Relaxed structures: Sr4RhAu

In Sr4RhAu, a fraction x of the Sr atoms was replaced by Ba. Every composition used one cell of 6 atoms with 4 of these sites, and the atoms and the lattice relaxed.

Sr4RhAu (P4/mmm), relaxed in r2SCAN (VASP):
{"group": "P4/mmm", "cell": {"a": 5.25, "c": 7.496}, "sites": [["Au", "1a", 0, 0, 0], ["Rh", "1d", 0.5, 0.5, 0.5], ["Sr", "4i", 0, 0.5, 0.262]]}

Sr4RhAu (P4/mmm), relaxed in PBEsol (Quantum ESPRESSO):
{"group": "P4/mmm", "cell": {"a": 5.178, "c": 7.395}, "sites": [["Au", "1a", 0, 0, 0], ["Rh", "1d", 0.5, 0.5, 0.5], ["Sr", "4i", 0, 0.5, 0.2619]]}

BaSr3RhAu (Pmm2), unstable to distortion according to a learned potential, relaxed in PBEsol (Quantum ESPRESSO):
{"group": "Pmm2", "cell": {"a": 5.132, "b": 5.328, "c": 7.489}, "sites": [["Au", "1a", 0, 0, 0.9932], ["Ba", "1b", 0, 0.5, 0.2826], ["Rh", "1d", 0.5, 0.5, 0.5008], ["Sr", "1b", 0, 0.5, 0.7605], ["Sr", "1c", 0.5, 0, 0.2435], ["Sr", "1c", 0.5, 0, 0.7194]]}

Ba2Sr2RhAu (P-4m2), unstable to distortion according to a learned potential, relaxed in PBEsol (Quantum ESPRESSO):
{"group": "P-4m2", "cell": {"a": 5.282, "c": 7.607}, "sites": [["Au", "1a", 0, 0, 0], ["Ba", "2g", 0, 0.5, 0.7074], ["Rh", "1c", 0.5, 0.5, 0.5], ["Sr", "2g", 0, 0.5, 0.2288]]}

Ba3SrRhAu (Pmm2), unstable to distortion according to a learned potential, relaxed in PBEsol (Quantum ESPRESSO):
{"group": "Pmm2", "cell": {"a": 5.249, "b": 5.4, "c": 7.619}, "sites": [["Au", "1a", 0, 0, 0.9938], ["Ba", "1b", 0, 0.5, 0.2462], ["Ba", "1b", 0, 0.5, 0.7243], ["Ba", "1c", 0.5, 0, 0.2803], ["Rh", "1d", 0.5, 0.5, 0.5012], ["Sr", "1c", 0.5, 0, 0.7543]]}

Ba4RhAu (P4/mmm), unstable to distortion according to a learned potential, relaxed in PBEsol (Quantum ESPRESSO):
{"group": "P4/mmm", "cell": {"a": 5.369, "c": 7.666}, "sites": [["Au", "1a", 0, 0, 0], ["Ba", "4i", 0, 0.5, 0.2628], ["Rh", "1d", 0.5, 0.5, 0.5]]}
